Relaxed structures: Hf2ZrTiSi4

The amount of Y in strained Hf2ZrTiSi4 was varied, by putting it in place of one Hf atom (site 2 of 2) in cells of 32 and 16 atoms. In each cell the atoms and the lattice normal to the strained plane relaxed.

Hf2ZrTiSi4 (Pm), under +4.5% of biaxial strain in the (001) plane (on the ordered crystal's own axes), relaxed in PBEsol (VASP):
{"group": "Pm", "cell": {"a": 5.407, "b": 3.895, "c": 6.536, "beta": 90.45}, "sites": [["Hf", "1a", 0.872, 0, 0.8295], ["Hf", "1b", 0.1287, 0.5, 0.1692], ["Si", "1a", 0.1363, 0, 0.4524], ["Si", "1a", 0.3675, 0, 0.9612], ["Si", "1b", 0.6396, 0.5, 0.0555], ["Si", "1b", 0.8555, 0.5, 0.5348], ["Ti", "1a", 0.6279, 0, 0.3279], ["Zr", "1b", 0.3725, 0.5, 0.6694]]}

Hf2ZrTiSi4 (Pm), under +4.5% of biaxial strain in the (001) plane (on the ordered crystal's own axes), relaxed in SCAN (GPAW):
{"group": "Pm", "cell": {"a": 5.407, "b": 3.895, "c": 6.586, "beta": 90.29}, "sites": [["Hf", "1a", 0.8728, 0, 0.8293], ["Hf", "1b", 0.1277, 0.5, 0.1699], ["Si", "1a", 0.1365, 0, 0.4515], ["Si", "1a", 0.3666, 0, 0.9614], ["Si", "1b", 0.6399, 0.5, 0.0552], ["Si", "1b", 0.8562, 0.5, 0.5358], ["Ti", "1a", 0.6274, 0, 0.3275], ["Zr", "1b", 0.3729, 0.5, 0.6695]]}

Y substituting for Hf (site 2 of 2) in Hf2ZrTiSi4 (Pm), under +4.5% of biaxial strain in the (001) plane (on the ordered crystal's own axes), 12.5% Y, relaxed in PBEsol (VASP):
32
Lattice="-5.3437 0 -6.5916 5.4701 0 -6.61 -5.4069 -7.7908 0.0092" pbc="T T T"
Y -4.602 -5.843 -12.075
Ti -1.894 -3.884 -11.042
Si -4.584 -3.863 -10.169
Si 0.823 -0.032 -10.178
Si -0.684 -1.95 -9.671
Si -6.116 -5.843 -9.618
Zr -3.321 -5.843 -8.763
Zr -3.292 -1.947 -8.776
Zr 2.115 -1.948 -8.785
Hf -0.633 -3.881 -7.756
Hf -6.015 -3.878 -7.711
Hf -0.608 -0.018 -7.72
Si -3.366 -3.89 -6.854
Si 2.077 -3.864 -6.884
Si -3.33 -0.031 -6.875
Si 2.041 -0.006 -6.863
Si -1.949 -5.843 -6.257
Si -7.259 -5.843 -6.232
Si -1.879 -1.959 -6.233
Si 3.528 -1.937 -6.242
Hf -4.657 -5.843 -5.472
Hf 0.757 -1.951 -5.476
Hf -4.65 -1.945 -5.467
Ti -1.986 -3.894 -4.429
Ti -1.957 -0.011 -4.442
Ti 3.421 -0.001 -4.438
Si -4.632 -7.789 -3.607
Si -4.632 -3.897 -3.607
Si -6.167 -5.843 -3.065
Si -0.748 -1.945 -3.071
Zr -3.37 -5.843 -2.174
Hf -0.696 -0.015 -1.155

Y substituting for Hf (site 2 of 2) in Hf2ZrTiSi4 (Pm), under +4.5% of biaxial strain in the (001) plane (on the ordered crystal's own axes), 25% Y, relaxed in PBEsol (VASP):
16
Lattice="-5.4069 3.8954 0.02 5.4069 3.8954 -0.02 0.0765 -3.8954 -6.6658" pbc="T T T"
Si -1.923 -1.948 -6.331
Si -1.832 1.948 -6.287
Y 0.757 -1.948 -5.532
Hf 0.774 1.948 -5.528
Ti -1.967 -0.014 -4.472
Ti 3.44 0.014 -4.492
Si 0.768 0.038 -3.612
Si 0.768 3.858 -3.612
Si -0.747 1.948 -3.093
Si 4.649 1.948 -3.094
Zr -3.359 1.948 -2.201
Zr 2.061 1.948 -2.186
Hf -0.683 -0.015 -1.158
Hf -0.683 3.911 -1.158
Si -3.408 3.869 -0.275
Si 1.999 3.922 -0.295

Y substituting for Hf (site 2 of 2) in Hf2ZrTiSi4 (Pm), under +4.5% of biaxial strain in the (001) plane (on the ordered crystal's own axes), 25% Y, relaxed in SCAN (GPAW):
16
Lattice="-5.4069 3.8954 0.0138 5.4069 3.8954 -0.0138 0.0687 -3.8954 -6.7347" pbc="T T T"
Si -1.934 -1.948 -6.407
Si -1.831 1.948 -6.354
Y 0.746 -1.948 -5.582
Hf 0.765 1.948 -5.58
Ti -1.975 -0.015 -4.523
Ti 3.432 0.015 -4.537
Si 0.764 0.045 -3.648
Si 0.764 3.851 -3.648
Si -0.75 1.948 -3.117
Si 4.645 1.948 -3.111
Zr -3.359 1.948 -2.23
Zr 2.061 1.948 -2.201
Hf -0.682 -0.017 -1.177
Hf -0.682 3.913 -1.177
Si -3.412 3.865 -0.286
Si 1.995 3.926 -0.3
